Relaxed structures: Zr2PdGe2

In Zr2PdGe2, one Ge atom in 12 (next to 1 Ge, 3 Pd and 5 Zr) was replaced by Si or Sn. All runs used one cell of 30 atoms, in which the atoms and the lattice relaxed.

Zr2PdGe2 (C2/m), relaxed in r2SCAN:
{"group": "C2/m", "cell": {"a": 10.392, "b": 4.028, "c": 9.7, "beta": 117.69}, "sites": [["Ge", "4i", 0.0304, 0.5, 0.3869], ["Ge", "4i", 0.1345, 0.5, 0.0709], ["Pd", "4i", 0.2144, 0.5, 0.8565], ["Zr", "4i", 0.0076, 0, 0.1812], ["Zr", "4i", 0.1896, 0, 0.6016]]}

Zr2PdGe2 (C2/m), relaxed in PBEsol:
{"group": "C2/m", "cell": {"a": 10.28, "b": 4.011, "c": 9.606, "beta": 117.51}, "sites": [["Ge", "4i", 0.032, 0.5, 0.3871], ["Ge", "4i", 0.1353, 0.5, 0.0712], ["Pd", "4i", 0.2143, 0.5, 0.8554], ["Zr", "4i", 0.0071, 0, 0.1807], ["Zr", "4i", 0.1882, 0, 0.6019]]}

Zr2PdGe2 (C2/m), relaxed in r2SCAN+D3(BJ)-ATM:
{"group": "C2/m", "cell": {"a": 10.358, "b": 4.016, "c": 9.668, "beta": 117.68}, "sites": [["Ge", "4i", 0.0303, 0.5, 0.387], ["Ge", "4i", 0.1343, 0.5, 0.071], ["Pd", "4i", 0.2145, 0.5, 0.8566], ["Zr", "4i", 0.0077, 0, 0.1814], ["Zr", "4i", 0.1896, 0, 0.6015]]}

Zr2PdGe2 (C2/m), relaxed in HSE06:
{"group": "C2/m", "cell": {"a": 10.357, "b": 4.036, "c": 9.65, "beta": 117.87}, "sites": [["Ge", "4i", 0.0286, 0.5, 0.3858], ["Ge", "4i", 0.1343, 0.5, 0.0738], ["Pd", "4i", 0.2162, 0.5, 0.8602], ["Zr", "4i", 0.0063, 0, 0.1812], ["Zr", "4i", 0.1891, 0, 0.5994]]}

Si substituting for Ge (next to 1 Ge, 3 Pd and 5 Zr) in Zr2PdGe2 (C2/m), 1 in 12, relaxed in r2SCAN:
30
Lattice="5.1995 -6.0221 -0.0111 -5.1995 -6.0221 0.0111 4.5101 0 -8.5794" pbc="T T T"
Ge 5.579 -10.034 -7.971
Ge 5.539 -6.022 -7.993
Ge 5.579 -2.01 -7.971
Pd 6.827 -8.018 -7.359
Pd 1.672 -6.022 -7.418
Pd 6.827 -4.027 -7.359
Zr 3.773 -8.031 -7.029
Zr -1.424 -6.022 -7.016
Zr 3.773 -4.013 -7.029
Ge 3.078 -10.041 -5.258
Ge 3.074 -6.022 -5.27
Ge 3.078 -2.003 -5.258
Zr 0.743 -8.028 -5.16
Zr 5.94 -6.022 -5.168
Zr 0.743 -4.016 -5.16
Zr 3.77 -8.033 -3.421
Zr -1.418 -6.022 -3.398
Zr 3.77 -4.011 -3.421
Ge 1.438 -10.031 -3.307
Ge 1.442 -6.022 -3.323
Ge 1.438 -2.013 -3.307
Zr 5.93 -6.022 -1.569
Zr 0.727 -8.009 -1.549
Zr 0.727 -4.035 -1.549
Pd -2.303 -7.973 -1.192
Pd 2.88 -6.022 -1.222
Pd -2.303 -4.071 -1.192
Ge -1.085 -10.024 -0.609
Si -1.078 -6.022 -0.605
Ge -1.085 -2.02 -0.609

Si substituting for Ge (next to 1 Ge, 3 Pd and 5 Zr) in Zr2PdGe2 (C2/m), 1 in 12, relaxed in PBEsol:
30
Lattice="5.1434 -5.9984 -0.0044 -5.1434 -5.9984 0.0044 4.4505 0 -8.5058" pbc="T T T"
Ge 5.516 -9.994 -7.9
Ge 5.476 -5.998 -7.921
Ge 5.516 -2.003 -7.9
Pd 6.74 -7.986 -7.282
Pd 1.637 -5.998 -7.341
Pd 6.74 -4.011 -7.282
Zr 3.72 -8.001 -6.971
Zr -1.421 -5.998 -6.967
Zr 3.72 -3.996 -6.971
Ge 3.055 -10.002 -5.211
Ge 3.052 -5.998 -5.223
Ge 3.055 -1.995 -5.211
Zr 0.744 -7.996 -5.121
Zr 5.885 -5.998 -5.123
Zr 0.744 -4.001 -5.121
Zr 3.71 -8.002 -3.387
Zr -1.422 -5.998 -3.372
Zr 3.71 -3.995 -3.387
Ge 1.402 -9.992 -3.281
Ge 1.406 -5.998 -3.295
Ge 1.402 -2.005 -3.281
Zr 0.722 -7.98 -1.532
Zr 5.866 -5.998 -1.545
Zr 0.722 -4.017 -1.532
Pd -2.277 -7.946 -1.197
Pd 2.852 -5.998 -1.218
Pd -2.277 -4.051 -1.197
Ge -1.082 -9.985 -0.607
Si -1.075 -5.998 -0.604
Ge -1.082 -2.012 -0.607

Si substituting for Ge (next to 1 Ge, 3 Pd and 5 Zr) in Zr2PdGe2 (C2/m), 1 in 12, relaxed in r2SCAN+D3(BJ)-ATM:
30
Lattice="5.1817 -6.0055 -0.0103 -5.1817 -6.0055 0.0103 4.4934 0 -8.5515" pbc="T T T"
Ge 5.517 -6.005 -7.966
Ge 5.557 -10.006 -7.944
Ge 5.557 -2.005 -7.944
Pd 1.663 -6.005 -7.392
Pd 6.802 -7.995 -7.335
Pd 6.802 -4.016 -7.335
Zr 3.758 -8.009 -7.005
Zr -1.421 -6.005 -6.993
Zr 3.758 -4.002 -7.005
Ge 3.061 -6.005 -5.253
Ge 3.066 -10.014 -5.24
Zr 5.918 -6.005 -5.15
Ge 3.066 -1.997 -5.24
Zr 0.739 -8.006 -5.143
Zr 0.739 -4.005 -5.143
Zr 3.758 -8.01 -3.411
Zr -1.413 -6.005 -3.388
Zr 3.758 -4.001 -3.411
Ge 1.434 -10.003 -3.297
Ge 1.438 -6.005 -3.312
Ge 1.434 -2.007 -3.297
Zr 5.91 -6.005 -1.563
Zr 0.726 -7.987 -1.545
Zr 0.726 -4.024 -1.545
Pd -2.294 -7.952 -1.189
Pd 2.871 -6.005 -1.217
Pd -2.294 -4.059 -1.189
Ge -1.08 -9.997 -0.608
Si -1.074 -6.005 -0.603
Ge -1.08 -2.014 -0.608

Si substituting for Ge (next to 1 Ge, 3 Pd and 5 Zr) in Zr2PdGe2 (C2/m), 1 in 12, relaxed in HSE06:
30
Lattice="5.1799 -6.0334 -0.0152 -5.1799 -6.0334 0.0152 4.5 0 -8.5325" pbc="T T T"
Ge 5.554 -10.055 -7.908
Ge 5.515 -6.033 -7.93
Ge 5.554 -2.012 -7.908
Pd 1.667 -6.033 -7.393
Pd 6.805 -8.035 -7.348
Pd 6.805 -4.032 -7.348
Zr 3.752 -8.048 -6.99
Zr -1.427 -6.033 -6.975
Zr 3.752 -4.019 -6.99
Ge 3.058 -10.061 -5.237
Ge 3.056 -6.033 -5.25
Ge 3.058 -2.006 -5.237
Zr 0.739 -8.043 -5.113
Zr 5.918 -6.033 -5.126
Zr 0.739 -4.024 -5.113
Zr 3.763 -8.048 -3.422
Zr -1.406 -6.033 -3.391
Zr 3.763 -4.019 -3.422
Ge 1.446 -10.05 -3.281
Ge 1.451 -6.033 -3.295
Ge 1.446 -2.017 -3.281
Zr 5.922 -6.033 -1.564
Zr 0.738 -8.024 -1.54
Zr 0.738 -4.043 -1.54
Pd -2.291 -7.991 -1.162
Pd 2.874 -6.033 -1.192
Pd -2.291 -4.075 -1.162
Ge -1.068 -10.043 -0.626
Si -1.066 -6.033 -0.619
Ge -1.068 -2.024 -0.626

Sn substituting for Ge (next to 1 Ge, 3 Pd and 5 Zr) in Zr2PdGe2 (C2/m), 1 in 12, relaxed in r2SCAN:
30
Lattice="5.1915 -6.0863 0.0029 -5.1915 -6.0863 -0.0029 4.48 0 -8.6691" pbc="T T T"
Ge 5.599 -10.15 -8.065
Ge 5.599 -2.023 -8.065
Ge 5.63 -6.086 -8.039
Pd 6.817 -8.127 -7.406
Pd 6.817 -4.045 -7.406
Pd 1.529 -6.086 -7.257
Zr 3.768 -8.137 -7.062
Zr -1.456 -6.086 -7.108
Zr 3.768 -4.036 -7.062
Ge 3.072 -10.138 -5.316
Ge 3.086 -6.086 -5.298
Ge 3.072 -2.035 -5.316
Zr 0.727 -8.127 -5.213
Zr 5.93 -6.086 -5.222
Zr 0.727 -4.046 -5.213
Zr 3.75 -8.097 -3.454
Zr -1.464 -6.086 -3.516
Zr 3.75 -4.076 -3.454
Ge 1.396 -10.153 -3.379
Ge 1.39 -6.086 -3.352
Ge 1.396 -2.02 -3.379
Zr 0.746 -8.14 -1.585
Zr 5.943 -6.086 -1.572
Zr 0.746 -4.033 -1.585
Pd -2.347 -8.236 -1.328
Pd 2.867 -6.086 -1.278
Pd -2.347 -3.936 -1.328
Ge -1.061 -10.172 -0.598
Sn -1.192 -6.086 -0.58
Ge -1.061 -2.001 -0.598

Sn substituting for Ge (next to 1 Ge, 3 Pd and 5 Zr) in Zr2PdGe2 (C2/m), 1 in 12, relaxed in PBEsol:
30
Lattice="5.1322 -6.0696 0.0098 -5.1322 -6.0696 -0.0098 4.4172 0 -8.5867" pbc="T T T"
Ge 5.533 -10.124 -7.983
Ge 5.566 -6.07 -7.957
Ge 5.533 -2.015 -7.983
Pd 6.721 -8.106 -7.324
Pd 6.721 -4.033 -7.324
Pd 1.496 -6.07 -7.182
Zr -1.455 -6.07 -7.052
Zr 3.71 -8.114 -7.002
Zr 3.71 -4.025 -7.002
Ge 3.043 -10.109 -5.266
Ge 3.043 -2.03 -5.266
Zr 0.726 -8.106 -5.165
Ge 3.059 -6.07 -5.247
Zr 5.872 -6.07 -5.168
Zr 0.726 -4.033 -5.165
Zr -1.469 -6.07 -3.486
Zr 3.685 -8.075 -3.419
Zr 3.685 -4.064 -3.419
Ge 1.36 -10.127 -3.346
Ge 1.353 -6.07 -3.322
Ge 1.36 -2.012 -3.346
Zr 0.74 -8.118 -1.565
Zr 0.74 -4.021 -1.565
Zr 5.879 -6.07 -1.541
Pd -2.314 -8.208 -1.327
Pd 2.84 -6.07 -1.273
Pd -2.314 -3.931 -1.327
Ge -1.057 -10.144 -0.598
Sn -1.177 -6.07 -0.577
Ge -1.057 -1.995 -0.598

Sn substituting for Ge (next to 1 Ge, 3 Pd and 5 Zr) in Zr2PdGe2 (C2/m), 1 in 12, relaxed in r2SCAN+D3(BJ)-ATM:
30
Lattice="5.1739 -6.0708 0.0038 -5.1739 -6.0708 -0.0038 4.4632 0 -8.638" pbc="T T T"
Ge 5.577 -10.124 -8.035
Ge 5.608 -6.071 -8.01
Ge 5.577 -2.017 -8.035
Pd 6.791 -8.107 -7.38
Pd 6.791 -4.035 -7.38
Pd 1.522 -6.071 -7.234
Zr -1.452 -6.071 -7.082
Zr 3.754 -8.116 -7.037
Zr 3.754 -4.026 -7.037
Ge 3.059 -10.112 -5.297
Ge 3.074 -6.071 -5.279
Ge 3.059 -2.03 -5.297
Zr 0.723 -8.106 -5.193
Zr 5.909 -6.071 -5.202
Zr 0.723 -4.036 -5.193
Zr -1.459 -6.071 -3.505
Ge 1.392 -10.127 -3.367
Zr 3.736 -8.077 -3.442
Zr 3.736 -4.065 -3.442
Ge 1.392 -2.014 -3.367
Ge 1.386 -6.071 -3.341
Zr 0.743 -8.119 -1.581
Zr 5.924 -6.071 -1.565
Zr 0.743 -4.023 -1.581
Pd -2.338 -8.215 -1.322
Pd 2.859 -6.071 -1.272
Pd -2.338 -3.927 -1.322
Ge -1.055 -10.146 -0.597
Sn -1.186 -6.071 -0.579
Ge -1.055 -1.995 -0.597

Sn substituting for Ge (next to 1 Ge, 3 Pd and 5 Zr) in Zr2PdGe2 (C2/m), 1 in 12, relaxed in HSE06:
30
Lattice="5.1724 -6.1073 -0.0017 -5.1724 -6.1073 0.0017 4.4711 0 -8.6042" pbc="T T T"
Ge 5.569 -10.183 -7.978
Ge 5.569 -2.032 -7.978
Ge 5.597 -6.107 -7.949
Pd 6.795 -8.153 -7.389
Pd 6.795 -4.062 -7.389
Pd 1.527 -6.107 -7.236
Zr -1.458 -6.107 -7.05
Zr 3.74 -8.162 -7.014
Zr 3.74 -4.053 -7.014
Ge 3.052 -10.171 -5.289
Ge 3.065 -6.107 -5.268
Ge 3.052 -2.044 -5.289
Zr 0.725 -8.154 -5.153
Zr 5.908 -6.107 -5.163
Zr 0.725 -4.06 -5.153
Zr -1.449 -6.107 -3.513
Zr 3.743 -8.126 -3.449
Zr 3.743 -4.089 -3.449
Ge 1.41 -10.188 -3.342
Ge 1.403 -6.107 -3.317
Ge 1.41 -2.026 -3.342
Zr 0.763 -8.17 -1.573
Zr 5.939 -6.107 -1.562
Zr 0.763 -4.045 -1.573
Pd -2.334 -8.263 -1.277
Pd -2.334 -3.952 -1.277
Pd 2.856 -6.107 -1.233
Ge -1.04 -10.209 -0.622
Sn -1.165 -6.107 -0.602
Ge -1.04 -2.005 -0.622
